Y2ZnN (Cmcm)

This crystal was built from Sc2ZnN (Cmcm) by replacing Sc by In, then replacing In by Y.

Method
Structure relaxed by r2SCAN in the program VASP. Relaxed separately: PBEsol (VASP) and the machine-learned potential PET-OMat-S.

Computing times, on virtual CPUs of a shared Intel Xeon server
Method | k-points | One run
r2SCAN (VASP) | 11×8×11 | not given
r2SCAN (GPAW) | 11×8×11 | 43 min on 8 CPUs
PBEsol (VASP) | 11×8×11 | not given
PET-OMat-S | n/a | under 1 s on 1 CPU
One run is the wall time to compute the 8-atom cell from scratch, at fixed geometry with those k-points, plus any analysis of its bands, orbitals and charges, which differs between methods.

The density of states is a broadened average over interpolated bands, and can be 20% or more from the value at the Fermi level itself.

Structure
Orthorhombic, Cmcm (No. 63), with a = 3.473 Å, b = 18.116 Å, c = 4.783 Å
N 4c (0, 0.3004, 1/4)
Y 4c (0, 0.1026, 3/4), 4c (0, 0.7085, 1/4)
Zn 4c (0, 0.5393, 1/4)

Properties
Formation energy (eV/atom): r2SCAN gives −1.131, PBEsol gives −1.074, PET-OMat-S gives −1.015
Volume per atom (Å³): r2SCAN gives 18.81, PBEsol gives 18.22, PET-OMat-S gives 19.00
Bulk modulus (GPa): PET-OMat-S gives 82
Density of states at E_F (states/eV per atom): r2SCAN gives 0.44, PBEsol gives 0.45

It has no band gap in r2SCAN, and the states at the Fermi level are mainly Y d.

Stability
At 0 K, PET-OMat-S finds no imaginary vibration in a supercell of 64 atoms.